Relaxed structures: In2GaAlN4

One point defect at a time was put into In2GaAlN4: Al vacancy; Al-on-Ga antisite; In vacancy (site 1 of 2). The perfect cell has 32 atoms. Its lattice was held, and the atoms relaxed.

A neutral Al vacancy in In2GaAlN4 (P3m1), 32-atom cell, spin-polarized, relaxed in PBE (VASP):
{"group": "P3m1", "cell": {"a": 6.734, "c": 11.062}, "sites": [["Al", "3d", 0.0019, 0.5009, 0.2515], ["Ga", "1a", 0, 0, 0.7494], ["Ga", "3d", 0.0009, 0.5005, 0.7512], ["In", "1b", "1/3", "2/3", 0.0028], ["In", "1b", "1/3", "2/3", 0.4994], ["In", "3d", 0.334, 0.167, 0.0028], ["In", "3d", 0.3421, 0.1711, 0.4977], ["N", "1a", 0, 0, 0.4512], ["N", "1a", 0, 0, 0.9268], ["N", "1b", "1/3", "2/3", 0.2025], ["N", "1b", "1/3", "2/3", 0.6959], ["N", "3d", 0.0011, 0.5005, 0.9252], ["N", "3d", 0.0034, 0.5017, 0.4206], ["N", "3d", 0.335, 0.1675, 0.6969], ["N", "3d", 0.3888, 0.1944, 0.1943]]}

A neutral In vacancy (site 1 of 2) in In2GaAlN4 (P3m1), 32-atom cell, spin-polarized, relaxed in PBE (VASP):
{"group": "P3m1", "cell": {"a": 6.734, "c": 11.062}, "sites": [["Al", "1a", 0, 0, 0.2499], ["Al", "3d", 0.5002, 0.0004, 0.2503], ["Ga", "1a", 0, 0, 0.7514], ["Ga", "3d", 0.5021, 0.0041, 0.7501], ["In", "1b", "1/3", "2/3", 0.003], ["In", "3d", 0.329, 0.1645, 0.499], ["In", "3d", 0.3323, 0.1662, 0.0027], ["N", "1a", 0, 0, 0.4195], ["N", "1a", 0, 0, 0.926], ["N", "1b", "1/3", "2/3", 0.2031], ["N", "1b", "1/3", "2/3", 0.7159], ["N", "3d", 0.3319, 0.166, 0.2002], ["N", "3d", 0.333, 0.1665, 0.6967], ["N", "3d", 0.5003, 0.0006, 0.9266], ["N", "3d", 0.5082, 0.0164, 0.4187]]}
